Relaxed structures from a DFT study of interstitial Cu in Dy2O3 (Ia-3)

They can include metastable forms and reference structures, such as a clean host or a free molecule. Learned potentials proposed many of the starting structures, and made any amorphous part.

A periodic cell (CuDy64O96, charge +1), relaxed in r2SCAN:
161
Lattice="-10.5989 -10.5989 0 -10.5989 0 -10.5989 0 -10.5989 -10.5989" pbc="T T T"
O -12.099 -11.955 -20.143
O -14.864 -14.399 -19.825
O -17.267 -16.94 -19.699
Dy -13.614 -15.896 -18.53
Dy -12.915 -10.581 -18.54
Dy -15.901 -13.239 -18.21
Dy -10.599 -7.94 -18.205
O -17.266 -14.848 -17.4
O -14.527 -11.637 -17.391
O -9.231 -9.554 -17.392
O -16.934 -19.707 -17.276
O -14.848 -17.403 -17.274
O -11.641 -12.078 -17.264
O -19.7 -17.268 -16.94
O -14.399 -14.513 -16.942
O -12.095 -9.216 -16.939
Dy -13.244 -18.21 -15.895
Dy -15.869 -15.898 -15.93
Dy -10.614 -15.894 -15.89
Dy -18.551 -13.58 -15.918
Dy -13.248 -12.893 -15.896
Dy -10.606 -10.582 -15.884
Dy -7.949 -8.307 -15.918
O -14.394 -19.834 -14.856
O -17.36 -17.296 -14.916
O -12.1 -14.518 -14.856
O -9.106 -11.961 -14.856
O -14.403 -9.22 -14.852
O -11.646 -17.392 -14.526
O -16.927 -14.406 -14.546
O -14.857 -12.087 -14.523
O -9.554 -9.081 -14.516
O -11.636 -6.787 -14.516
O -14.524 -16.944 -14.405
O -19.811 -14.872 -14.422
O -9.233 -14.849 -14.403
O -11.973 -11.639 -14.399
O -6.674 -9.559 -14.409
Dy -15.882 -18.569 -13.604
Dy -10.6 -13.243 -13.587
Dy -18.151 -15.925 -13.404
Dy -12.904 -15.894 -13.255
Dy -13.585 -10.586 -13.253
Dy -8.293 -10.6 -13.252
Dy -12.923 -5.291 -13.255
Dy -2.987 -10.604 -13.249
Dy -10.6 -18.539 -12.904
Dy -15.887 -13.229 -12.917
Dy -5.308 -13.243 -12.906
Dy -10.594 -7.933 -12.895
O -11.975 -20.145 -12.095
O -9.231 -16.938 -12.095
O -14.531 -14.844 -12.111
O -17.272 -11.63 -12.088
O -6.674 -11.633 -12.091
O -11.96 -9.533 -12.109
O -11.649 -14.396 -11.971
O -20.159 -12.07 -11.963
O -9.556 -12.086 -11.97
O -14.856 -9.103 -11.972
O -4.254 -9.104 -11.97
O -6.352 -6.813 -11.996
O -9.196 -6.248 -12.015
O -11.657 -3.827 -11.93
O -17.387 -14.512 -11.663
O -14.403 -11.965 -11.652
O -9.11 -9.212 -11.651
O -12.128 -6.691 -11.653
O -12.104 -17.264 -11.644
O -6.798 -14.522 -11.644
O -3.807 -11.963 -11.641
Cu -8.247 -4.894 -10.889
Dy -10.616 -21.173 -10.599
Dy -7.951 -18.198 -10.598
Dy -15.836 -15.935 -10.619
Dy -10.6 -15.894 -10.599
Dy -5.305 -15.895 -10.601
Dy -13.247 -13.584 -10.601
Dy -7.952 -12.904 -10.599
Dy -18.544 -12.777 -10.584
Dy -15.885 -10.582 -10.594
Dy -10.606 -10.6 -10.6
Dy -5.295 -10.602 -10.594
Dy -13.267 -8.311 -10.595
Dy -2.647 -8.292 -10.601
Dy -7.935 -7.665 -10.578
Dy -13.272 -2.966 -10.589
Dy -10.801 -5.369 -10.499
O -9.107 -14.521 -9.555
O -12.1 -11.965 -9.559
O -17.394 -9.223 -9.557
O -14.39 -6.668 -9.557
O -3.8 -6.673 -9.552
O -6.788 -9.234 -9.537
O -9.124 -3.909 -9.514
O -9.555 -17.389 -9.225
O -14.862 -14.412 -9.239
O -16.931 -12.069 -9.215
O -6.348 -12.091 -9.226
O -11.649 -9.101 -9.225
O -1.051 -9.091 -9.222
O -9.564 -6.817 -9.205
O -11.976 -14.846 -9.104
O -9.23 -11.634 -9.106
O -14.525 -9.554 -9.096
O -3.933 -9.541 -9.095
O -6.685 -6.321 -9.128
O -12.009 -4.218 -9.05
O -9.228 -1.024 -9.098
Dy -10.6 -13.245 -8.294
Dy -15.903 -7.945 -8.296
Dy -5.298 -7.945 -8.282
Dy -10.614 -2.619 -8.27
Dy -8.29 -15.894 -7.953
Dy -18.197 -10.582 -7.934
Dy -12.905 -10.607 -7.941
Dy -7.611 -10.605 -7.938
Dy -8.297 -5.325 -7.884
Dy -2.988 -5.293 -7.944
Dy -10.604 -7.972 -7.585
Dy -5.298 -2.655 -7.605
O -14.524 -11.652 -6.794
O -9.226 -9.566 -6.781
O -11.974 -6.348 -6.803
O -1.375 -6.339 -6.794
O -6.676 -4.261 -6.787
O -9.553 -14.395 -6.676
O -11.645 -12.1 -6.667
O -6.348 -9.093 -6.669
O -4.254 -6.792 -6.671
O -9.558 -3.805 -6.671
O -6.794 -11.965 -6.339
O -12.097 -9.238 -6.333
O -9.111 -6.68 -6.32
O -3.802 -3.929 -6.344
O -6.794 -1.376 -6.346
Dy -10.604 -15.894 -5.312
Dy -13.244 -12.914 -5.292
Dy -10.599 -10.615 -5.287
Dy -5.297 -10.585 -5.302
Dy -7.952 -8.298 -5.284
Dy -2.649 -7.601 -5.293
Dy -5.301 -5.296 -5.29
Dy -7.952 -2.986 -5.291
Dy -5.296 -0.011 -5.299
O -6.798 -6.67 -4.253
O -9.103 -11.985 -4.238
O -1.488 -3.929 -4.238
O -9.562 -9.108 -3.92
O -6.348 -3.797 -3.925
O -4.25 -1.499 -3.926
O -11.962 -11.663 -3.783
O -6.672 -9.554 -3.799
O -3.929 -6.339 -3.803
Dy -10.588 -13.269 -2.965
Dy -5.303 -7.942 -2.99
Dy -8.301 -10.583 -2.655
Dy -7.612 -5.294 -2.648
O -3.931 -4.242 -1.493
O -6.346 -6.792 -1.373
O -9.105 -9.219 -1.04

A periodic cell (CuDy64O96, charge +1), relaxed in r2SCAN:
161
Lattice="-10.5989 -10.5989 0 -10.5989 0 -10.5989 0 -10.5989 -10.5989" pbc="T T T"
O -12.143 -12.004 -20.122
O -14.856 -14.398 -19.817
O -17.251 -16.928 -19.705
Dy -13.588 -15.899 -18.542
Dy -12.93 -10.615 -18.521
Dy -15.901 -13.247 -18.196
Dy -10.61 -7.945 -18.086
O -17.272 -14.855 -17.385
O -14.534 -11.641 -17.379
O -9.234 -9.56 -17.374
O -16.958 -19.702 -17.286
O -14.86 -17.391 -17.266
O -11.656 -12.099 -17.257
O -19.708 -17.271 -16.934
O -14.405 -14.526 -16.939
O -12.098 -9.227 -16.928
Dy -13.26 -18.208 -15.908
Dy -15.894 -15.894 -15.886
Dy -10.605 -15.891 -15.906
Dy -18.543 -13.583 -15.886
Dy -13.258 -12.915 -15.883
Dy -15.914 -10.605 -15.883
Dy -10.6 -10.614 -15.879
Dy -7.944 -8.3 -15.886
O -14.417 -19.824 -14.866
O -17.399 -17.269 -14.856
O -14.405 -9.23 -14.856
O -12.106 -14.533 -14.839
O -9.103 -11.975 -14.85
O -11.663 -17.384 -14.535
O -16.944 -14.402 -14.521
O -14.859 -12.094 -14.518
O -9.559 -9.105 -14.523
O -11.641 -6.794 -14.526
O -14.527 -16.947 -14.392
O -19.825 -14.853 -14.403
O -9.228 -14.852 -14.406
O -11.976 -11.648 -14.395
O -6.68 -9.561 -14.41
Dy -15.915 -18.55 -13.601
Dy -10.597 -13.244 -13.596
Dy -3.012 -10.606 -13.273
Dy -18.209 -15.9 -13.245
Dy -12.911 -15.899 -13.243
Dy -13.591 -10.598 -13.243
Dy -8.296 -10.599 -13.244
Dy -12.902 -5.303 -13.247
Dy -10.616 -18.536 -12.975
Dy -15.904 -13.247 -12.902
Dy -5.302 -13.244 -12.914
Dy -10.6 -7.95 -12.902
O -11.995 -20.16 -12.12
O -9.202 -16.946 -12.117
O -14.526 -14.855 -12.093
O -17.282 -11.634 -12.089
O -6.673 -11.645 -12.098
O -11.974 -9.554 -12.092
O -9.227 -6.346 -12.094
O -11.647 -14.397 -11.976
O -20.148 -12.118 -11.988
O -9.556 -12.104 -11.969
O -14.856 -9.101 -11.971
O -4.284 -9.113 -11.984
O -6.346 -6.796 -11.972
O -11.642 -3.791 -11.97
O -12.049 -17.295 -11.605
O -17.396 -14.527 -11.641
O -6.794 -14.523 -11.647
O -14.405 -11.973 -11.641
O -3.798 -11.974 -11.649
O -9.104 -9.23 -11.642
O -12.098 -6.668 -11.644
Dy -10.686 -0.176 -10.658
Dy -7.808 -18.158 -10.625
Dy -10.569 -15.82 -10.639
Dy -13.254 -13.584 -10.595
Dy -18.543 -12.921 -10.593
Dy -7.942 -12.9 -10.598
Dy -15.886 -10.602 -10.597
Dy -10.6 -10.599 -10.598
Dy -5.311 -10.614 -10.598
Dy -13.245 -8.289 -10.597
Dy -2.726 -8.302 -10.626
Dy -7.953 -7.611 -10.598
Dy -10.597 -5.304 -10.598
Dy -5.311 -5.3 -10.598
Dy -13.265 -3.011 -10.599
Cu -10.391 -18.758 -10.219
O -17.377 -9.214 -9.574
O -6.797 -9.232 -9.552
O -14.397 -6.666 -9.551
O -3.813 -6.675 -9.565
O -9.083 -14.522 -9.543
O -12.094 -11.974 -9.549
O -9.107 -3.929 -9.545
O -9.524 -17.374 -9.214
O -14.852 -14.402 -9.231
O -16.958 -12.089 -9.231
O -6.343 -12.098 -9.221
O -11.644 -9.105 -9.224
O -1.09 -9.131 -9.211
O -9.555 -6.797 -9.225
O -11.957 -14.858 -9.116
O -9.227 -11.645 -9.101
O -14.522 -9.552 -9.098
O -3.933 -9.559 -9.106
O -6.675 -6.347 -9.099
O -11.972 -4.263 -9.102
O -9.263 -1.055 -9.125
Dy -10.595 -13.243 -8.286
Dy -15.88 -7.951 -8.284
Dy -5.311 -7.95 -8.287
Dy -10.609 -2.671 -8.271
Dy -18.228 -10.59 -7.969
Dy -2.991 -5.298 -7.958
Dy -8.277 -15.883 -7.93
Dy -12.904 -10.598 -7.948
Dy -7.611 -10.598 -7.946
Dy -8.292 -5.306 -7.947
Dy -10.6 -7.95 -7.607
Dy -5.305 -2.646 -7.617
O -14.531 -11.645 -6.803
O -9.228 -9.555 -6.791
O -11.973 -6.346 -6.795
O -1.38 -6.334 -6.776
O -6.673 -4.25 -6.801
O -9.545 -14.4 -6.666
O -11.639 -12.098 -6.669
O -6.342 -9.104 -6.665
O -4.251 -6.794 -6.68
O -9.558 -3.805 -6.667
O -3.803 -3.926 -6.356
O -6.813 -1.365 -6.364
O -6.8 -11.971 -6.342
O -12.092 -9.229 -6.336
O -9.108 -6.672 -6.336
Dy -13.256 -12.905 -5.31
Dy -15.909 -10.599 -5.317
Dy -10.597 -10.606 -5.305
Dy -7.944 -8.292 -5.304
Dy -2.663 -7.599 -5.286
Dy -5.299 -5.296 -5.314
Dy -0.004 -5.286 -5.286
Dy -7.948 -2.988 -5.307
O -6.788 -6.673 -4.263
O -1.502 -3.925 -4.256
O -9.088 -11.958 -4.233
O -9.545 -9.11 -3.92
O -6.34 -3.796 -3.94
O -4.265 -1.499 -3.942
O -11.972 -11.647 -3.805
O -6.683 -9.552 -3.784
O -3.921 -6.335 -3.812
Dy -10.603 -13.263 -3.009
Dy -5.281 -7.948 -3.009
Dy -7.594 -5.284 -2.673
Dy -8.305 -10.59 -2.634
O -3.924 -4.25 -1.506
O -6.289 -6.766 -1.397
O -9.194 -9.183 -0.949
Dy -5.272 -5.272 -0.002

A periodic cell (CuDy32O48, charge +1), relaxed in r2SCAN:
81
Lattice="0 0 -10.5989 0 10.5989 0 10.5989 0 0" pbc="T T T"
Dy 10.594 5.298 -10.583
Dy 2.614 8.271 -10.593
Dy 10.568 10.583 -10.588
O 3.785 1.371 -9.566
O 6.77 3.92 -9.578
O 1.491 6.654 -9.526
O 9.08 9.213 -9.542
O 9.528 1.482 -9.219
O 1.032 3.797 -9.21
O 6.319 6.796 -9.237
O 4.219 9.102 -9.229
O 6.659 1.022 -9.129
O 3.906 4.254 -9.127
O 9.207 6.333 -9.102
O 1.348 9.542 -9.096
Dy 5.292 2.635 -8.425
Dy 10.581 7.93 -8.285
Dy 7.594 5.304 -7.977
Dy 2.949 10.586 -7.968
Dy 2.311 5.279 -7.917
Dy 8.26 10.588 -7.945
Dy 10.552 2.65 -7.615
Dy 5.275 7.968 -7.628
O 1.326 1.026 -6.784
O 9.184 4.248 -6.788
O 3.942 6.355 -6.761
O 6.632 9.565 -6.783
O 4.229 1.49 -6.686
O 6.34 3.811 -6.689
O 1.028 6.78 -6.667
O 9.529 9.088 -6.673
O 6.822 6.707 -6.381
O 3.759 9.234 -6.356
O 9.072 1.361 -6.333
O 1.44 3.904 -6.318
Cu 4.875 3.039 -5.734
Dy 2.439 2.237 -5.252
Dy 7.97 2.984 -5.269
Dy 10.562 5.308 -5.297
Dy 2.605 7.615 -5.303
Dy 7.943 8.304 -5.298
Dy 5.254 10.548 -5.266
Dy 10.538 10.556 -5.293
Dy 5.385 5.523 -5.211
O 6.752 1.366 -4.257
O 3.834 3.908 -4.342
O 9.062 6.666 -4.243
O 1.462 9.22 -4.246
O 0.942 1.448 -3.887
O 9.545 3.797 -3.912
O 4.212 6.837 -3.9
O 6.313 9.08 -3.922
O 3.865 1.048 -3.789
O 6.661 4.258 -3.78
O 1.349 6.332 -3.805
O 9.195 9.538 -3.79
Dy 10.575 7.931 -2.979
Dy 5.29 2.627 -2.939
Dy 2.969 5.293 -2.659
Dy 8.284 5.294 -2.62
Dy 2.267 10.577 -2.62
Dy 7.587 10.585 -2.64
Dy 10.562 2.645 -2.273
Dy 5.271 7.963 -2.278
O 9.194 1.03 -1.486
O 1.358 4.256 -1.499
O 6.646 6.348 -1.502
O 3.895 9.548 -1.483
O 6.327 1.481 -1.364
O 4.222 3.808 -1.39
O 9.54 6.785 -1.358
O 1.014 9.084 -1.358
O 3.763 6.657 -1.057
O 1.462 1.364 -1.027
O 9.093 3.92 -1.021
O 6.774 9.223 -1.04
Dy 7.945 2.292 -0.003
Dy 2.612 2.995 -0.008
Dy 5.271 5.312 -0.014
Dy 7.936 7.605 0.001
Dy 5.274 10.576 -0.006

A periodic cell (CuDy64O96, charge +1), relaxed in r2SCAN:
161
Lattice="-10.5989 -10.5989 0 -10.5989 0 -10.5989 0 -10.5989 -10.5989" pbc="T T T"
Dy -10.598 -10.605 -21.186
O -12.092 -11.976 -20.143
O -14.859 -14.397 -19.829
O -17.271 -16.941 -19.708
Dy -13.595 -15.897 -18.549
Dy -12.904 -10.603 -18.542
Dy -15.901 -13.248 -18.21
Dy -10.593 -7.947 -18.209
O -17.273 -14.846 -17.399
O -14.537 -11.634 -17.384
O -9.227 -9.55 -17.399
O -16.945 -19.699 -17.272
O -14.856 -17.391 -17.274
O -11.642 -12.097 -17.267
O -19.706 -17.264 -16.946
O -14.405 -14.52 -16.948
O -12.091 -9.224 -16.936
Dy -13.254 -18.208 -15.901
Dy -15.9 -15.896 -15.902
Dy -10.612 -15.894 -15.9
Dy -18.555 -13.592 -15.901
Dy -13.246 -12.908 -15.902
Dy -15.914 -10.647 -15.865
Dy -10.593 -10.596 -15.898
Dy -5.304 -10.594 -15.9
Dy -7.949 -8.286 -15.901
O -14.401 -19.83 -14.855
O -17.395 -17.267 -14.858
O -12.095 -14.524 -14.857
O -9.104 -11.968 -14.857
O -14.421 -9.218 -14.864
O -11.642 -17.397 -14.527
O -16.946 -14.394 -14.531
O -14.855 -12.096 -14.525
O -9.553 -9.1 -14.526
O -11.626 -6.789 -14.518
O -14.525 -16.943 -14.407
O -19.828 -14.853 -14.404
O -9.219 -14.859 -14.407
O -11.971 -11.644 -14.403
O -6.674 -9.553 -14.404
Dy -15.899 -18.547 -13.598
Dy -10.595 -13.249 -13.594
Dy -18.206 -15.898 -13.257
Dy -12.907 -15.898 -13.256
Dy -8.292 -10.595 -13.253
Dy -2.997 -10.595 -13.251
Dy -13.582 -10.601 -13.249
Dy -12.886 -5.296 -13.223
Dy -10.62 -18.547 -12.887
Dy -15.902 -13.249 -12.906
Dy -5.296 -13.228 -12.88
Dy -10.588 -7.947 -12.899
O -11.978 -20.164 -12.087
O -9.218 -16.943 -12.112
O -14.523 -14.847 -12.107
O -17.272 -11.644 -12.093
O -6.675 -11.64 -12.092
O -11.97 -9.55 -12.1
O -9.221 -6.337 -12.089
O -11.641 -14.402 -11.979
O -20.156 -12.105 -11.961
O -9.554 -12.094 -11.974
O -14.841 -9.108 -11.963
O -4.258 -9.104 -11.974
O -6.341 -6.793 -11.979
O -11.633 -3.804 -11.958
O -17.396 -14.523 -11.652
O -6.81 -14.536 -11.659
O -14.398 -11.966 -11.653
O -12.093 -17.267 -11.643
O -3.795 -11.972 -11.642
O -9.1 -9.226 -11.643
O -12.081 -6.673 -11.629
Dy -7.954 -18.204 -10.598
Dy -15.899 -15.882 -10.624
Dy -10.587 -15.891 -10.612
Dy -5.302 -15.893 -10.596
Dy -13.242 -13.582 -10.615
Dy -18.549 -12.914 -10.591
Dy -7.955 -12.911 -10.608
Dy -15.897 -10.603 -10.595
Dy -10.602 -10.6 -10.61
Dy -5.295 -10.613 -10.614
Dy -13.241 -8.288 -10.592
Dy -2.634 -8.302 -10.615
Dy -7.955 -7.597 -10.613
Dy -10.586 -5.3 -10.579
Dy -13.241 -2.994 -10.587
O -9.101 -14.524 -9.556
O -12.092 -11.97 -9.559
O -17.393 -9.224 -9.562
O -6.788 -9.226 -9.569
O -14.407 -6.668 -9.561
O -3.797 -6.671 -9.578
O -9.081 -3.939 -9.529
O -9.558 -17.392 -9.234
O -14.846 -14.398 -9.243
O -16.943 -12.091 -9.234
O -6.354 -12.092 -9.229
O -11.642 -9.105 -9.231
O -1.045 -9.106 -9.222
O -9.537 -6.797 -9.209
O -11.967 -14.857 -9.117
O -9.223 -11.639 -9.107
O -14.527 -9.552 -9.105
O -3.913 -9.57 -9.13
O -6.662 -6.337 -9.128
O -11.966 -4.255 -9.095
O -9.225 -1.052 -9.099
Dy -5.281 -7.956 -8.424
Dy -10.598 -13.25 -8.303
Dy -15.9 -7.947 -8.292
Dy -10.591 -2.657 -8.281
Dy -8.289 -15.898 -7.952
Dy -18.208 -10.591 -7.953
Dy -12.913 -10.597 -7.958
Dy -7.616 -10.606 -7.967
Dy -2.974 -5.287 -7.981
Dy -8.26 -5.315 -7.922
Dy -10.62 -7.947 -7.615
Dy -5.292 -2.625 -7.634
O -14.529 -11.634 -6.797
O -9.246 -9.572 -6.786
O -11.977 -6.346 -6.801
O -1.378 -6.342 -6.794
O -6.628 -4.24 -6.765
O -9.558 -14.398 -6.678
O -11.645 -12.1 -6.684
O -6.351 -9.1 -6.687
O -4.224 -6.785 -6.693
O -9.537 -3.814 -6.668
O -6.81 -11.961 -6.351
O -3.749 -3.889 -6.381
O -6.794 -1.369 -6.356
O -12.102 -9.233 -6.348
O -9.127 -6.691 -6.321
Cu -5.668 -7.572 -5.722
Dy -10.596 -15.885 -5.304
Dy -13.231 -12.882 -5.301
Dy -10.636 -10.633 -5.298
Dy -8.12 -8.357 -5.265
Dy -2.596 -7.605 -5.274
Dy -7.958 -2.976 -5.306
Dy -5.19 -5.075 -5.215
O -9.108 -11.975 -4.253
O -6.734 -6.689 -4.341
O -1.508 -3.926 -4.249
O -9.626 -9.143 -3.896
O -6.357 -3.762 -3.901
O -4.259 -1.511 -3.929
O -11.976 -11.651 -3.793
O -6.702 -9.544 -3.79
O -3.91 -6.332 -3.782
Dy -10.597 -13.256 -2.986
Dy -5.28 -7.963 -2.94
Dy -7.6 -5.302 -2.662
Dy -8.306 -10.617 -2.627
O -3.926 -4.25 -1.497
O -6.352 -6.788 -1.386
O -9.11 -9.226 -1.038

A periodic cell (CuDy32O48, charge +3, atomic moments summing to 1.8 μB), relaxed in r2SCAN:
81
Lattice="0 0 -10.5989 0 10.5989 0 10.5989 0 0" pbc="T T T"
Dy 2.623 2.996 -10.596
Dy 5.299 5.34 -10.597
O 3.832 1.364 -9.564
O 6.801 3.925 -9.561
O 1.52 6.675 -9.573
O 9.115 9.219 -9.573
O 6.375 6.804 -9.27
O 4.261 9.085 -9.273
O 9.577 1.476 -9.237
O 1.055 3.817 -9.236
O 6.695 1.032 -9.135
O 3.937 4.258 -9.133
O 9.24 6.338 -9.127
O 1.392 9.555 -9.132
Dy 5.317 2.646 -8.444
Dy 0.019 7.947 -8.32
Dy 2.33 5.307 -7.966
Dy 7.664 5.319 -8.021
Dy 2.967 10.568 -8.021
Dy 8.302 10.583 -7.965
Dy 0.016 2.647 -7.655
Dy 5.315 7.939 -7.681
O 1.416 1.054 -6.82
O 9.216 4.243 -6.82
O 3.971 6.349 -6.802
O 6.661 9.53 -6.807
O 1.06 6.8 -6.7
O 9.571 9.092 -6.699
O 4.317 1.568 -6.629
O 6.293 3.705 -6.612
O 1.48 3.94 -6.354
O 6.855 6.656 -6.408
O 3.772 9.219 -6.415
O 9.152 1.359 -6.349
Cu 5.312 2.614 -5.385
Dy 2.479 2.315 -5.297
Dy 8.15 2.993 -5.302
Dy 0.014 5.341 -5.327
Dy 5.36 5.495 -5.28
Dy 2.63 7.608 -5.336
Dy 8.005 8.277 -5.337
Dy 5.261 10.365 -5.289
Dy 0.022 10.553 -5.326
O 6.658 1.433 -4.471
O 3.953 3.869 -4.415
O 9.107 6.666 -4.265
O 1.529 9.228 -4.268
O 1.021 1.473 -3.925
O 9.617 3.821 -3.926
O 4.259 6.822 -3.938
O 6.379 9.077 -3.937
O 3.979 1.133 -3.842
O 6.674 4.165 -3.817
O 1.394 6.338 -3.834
O 9.238 9.554 -3.834
Dy 0.019 7.947 -3.015
Dy 5.314 2.662 -2.764
Dy 2.994 5.321 -2.664
Dy 7.637 10.566 -2.656
Dy 8.324 5.299 -2.643
Dy 2.316 10.591 -2.647
Dy 0.018 2.647 -2.292
Dy 5.315 7.944 -2.304
O 9.232 1.032 -1.52
O 1.403 4.26 -1.518
O 6.677 6.318 -1.534
O 3.962 9.575 -1.537
O 6.408 1.454 -1.38
O 4.226 3.841 -1.365
O 9.572 6.788 -1.403
O 1.068 9.114 -1.41
O 1.513 1.368 -1.055
O 9.124 3.926 -1.051
O 3.801 6.669 -1.091
O 6.843 9.223 -1.095
Dy 8.009 2.298 0
Dy 0.034 5.303 -0.022
Dy 7.986 7.612 -0.032
Dy 2.652 8.279 -0.037
Dy 0.001 10.59 -0.025
Dy 5.334 10.552 -0.001

A periodic cell (CuDy32O48, charge -1), relaxed in r2SCAN:
81
Lattice="0 0 -10.5989 0 10.5989 0 10.5989 0 0" pbc="T T T"
Dy 5.285 0 -10.577
Dy 5.281 5.262 -10.552
Dy 7.936 7.571 -10.589
Dy 2.62 8.305 -10.593
O 3.782 1.363 -9.555
O 1.469 6.674 -9.588
O 9.102 9.223 -9.572
O 6.77 3.896 -9.548
O 9.543 1.499 -9.252
O 1.011 3.818 -9.259
O 6.315 6.778 -9.221
O 4.242 9.093 -9.223
O 6.665 1.036 -9.103
O 3.897 4.21 -9.077
O 9.224 6.335 -9.129
O 1.363 9.566 -9.12
Dy 5.292 2.626 -8.296
Dy 0.003 7.94 -8.323
Dy 2.294 5.305 -7.981
Dy 7.627 5.277 -7.968
Dy 2.981 10.589 -7.95
Dy 8.299 10.598 -7.974
Dy 0 2.65 -7.639
Dy 5.309 7.927 -7.602
O 1.37 1.043 -6.808
O 9.246 4.229 -6.817
O 3.924 6.326 -6.798
O 6.691 9.561 -6.804
O 4.234 1.507 -6.681
O 6.386 3.751 -6.692
O 1.045 6.78 -6.711
O 9.629 9.137 -6.723
O 6.838 6.688 -6.485
O 9.114 1.357 -6.368
O 1.529 3.906 -6.395
O 3.796 9.225 -6.361
Dy 0.009 0.015 -5.312
Dy 5.294 0.001 -5.314
Dy 2.634 2.298 -5.306
Dy 7.964 2.95 -5.292
Dy 5.269 5.131 -5.343
Dy 0.038 5.27 -5.314
Dy 2.632 7.613 -5.32
Dy 8.052 8.314 -5.342
O 9.291 6.722 -4.399
O 6.804 1.32 -4.269
Cu 6.18 7.131 -4.252
O 1.489 9.237 -4.267
O 3.766 3.901 -4.22
O 1.018 1.517 -3.936
O 9.526 3.841 -3.949
O 4.107 6.862 -3.883
O 6.219 9.202 -3.887
O 3.896 1.028 -3.824
O 6.646 4.045 -3.808
O 1.383 6.317 -3.809
O 9.219 9.565 -3.825
Dy 5.276 2.591 -2.961
Dy 0.015 7.931 -3.022
Dy 8.098 5.48 -2.859
Dy 2.286 0.006 -2.653
Dy 7.575 10.565 -2.656
Dy 2.986 5.306 -2.64
Dy 10.535 2.691 -2.323
Dy 5.274 7.924 -2.123
O 9.204 1.039 -1.518
O 1.353 4.252 -1.516
O 6.332 1.461 -1.365
O 4.23 3.776 -1.356
O 9.502 6.811 -1.44
O 1.028 9.107 -1.381
O 3.879 9.605 -1.448
O 6.658 6.272 -1.324
O 1.464 1.382 -1.058
O 9.069 3.929 -1.054
O 3.773 6.654 -0.986
O 6.773 9.209 -0.998
Dy 10.545 5.295 -0.076
Dy 10.574 0.003 -0.031
Dy 7.941 2.323 -0.032
Dy 2.614 2.983 -0.007

A periodic cell (CuDy32O48, charge -1), relaxed in r2SCAN:
81
Lattice="0 0 -10.5989 0 10.5989 0 10.5989 0 0" pbc="T T T"
Dy 7.931 2.287 -10.572
Dy 10.574 5.221 -10.568
Dy 7.971 7.658 -10.551
Dy 2.704 8.281 -10.571
Dy 5.326 10.588 -10.574
Dy 10.539 10.576 -10.505
O 1.529 6.631 -9.577
O 3.802 1.361 -9.54
O 6.78 3.914 -9.545
O 9.507 1.497 -9.177
O 1.06 3.753 -9.223
O 6.319 6.762 -9.201
O 4.285 9.107 -9.199
O 8.736 9.273 -9.25
O 6.622 1.087 -9.059
O 3.915 4.248 -9.121
O 9.2 6.24 -9.072
O 1.384 9.605 -9.046
Dy 5.266 2.663 -8.274
Dy 10.51 7.981 -8.347
Dy 2.3 5.294 -7.965
Dy 7.578 5.282 -7.938
Dy 3.008 10.596 -7.926
Dy 8.182 0.078 -7.822
Dy 0.004 2.632 -7.591
Dy 5.316 7.939 -7.593
O 1.393 1.058 -6.783
O 9.21 4.226 -6.793
O 3.931 6.32 -6.809
O 6.326 3.785 -6.651
O 1.03 6.779 -6.713
O 6.624 9.552 -6.725
O 4.258 1.497 -6.638
O 9.544 9.12 -6.616
O 1.502 3.914 -6.35
O 9.149 1.416 -6.266
O 6.78 6.661 -6.327
O 3.815 9.21 -6.335
Dy 0.015 0 -5.314
Dy 2.648 2.31 -5.281
Dy 7.945 2.987 -5.277
Dy 5.292 5.292 -5.283
Dy 10.592 5.278 -5.341
Dy 2.65 7.577 -5.343
Dy 7.943 8.289 -5.301
Dy 5.28 10.58 -5.252
O 1.517 9.223 -4.352
O 9.09 6.64 -4.329
O 6.803 1.351 -4.24
O 3.795 3.927 -4.235
O 1.066 1.485 -3.906
O 9.562 3.776 -3.922
O 1.398 6.295 -3.881
O 4.256 6.792 -3.924
O 6.35 9.092 -3.899
O 3.935 1.052 -3.787
O 6.651 4.233 -3.804
O 9.228 9.559 -3.829
Dy 0.021 7.92 -3.158
Dy 5.306 2.635 -2.978
Dy 8.301 5.255 -2.66
Dy 2.334 10.572 -2.653
Dy 2.978 5.302 -2.638
Dy 7.64 10.566 -2.621
Dy 0 2.607 -2.294
Dy 5.32 7.937 -2.292
O 9.688 6.556 -1.58
O 1.312 8.947 -1.592
O 9.227 1.027 -1.456
O 1.38 4.2 -1.494
O 6.701 6.336 -1.49
O 3.996 9.578 -1.477
O 6.349 1.484 -1.362
O 4.255 3.792 -1.373
O 1.482 1.301 -1.024
O 9.082 3.869 -1.033
O 3.827 6.666 -1.034
O 6.799 9.215 -1.037
Cu 10.522 8.021 -0.517
Dy 2.651 2.953 -0.006
Dy 5.317 5.29 -0.003
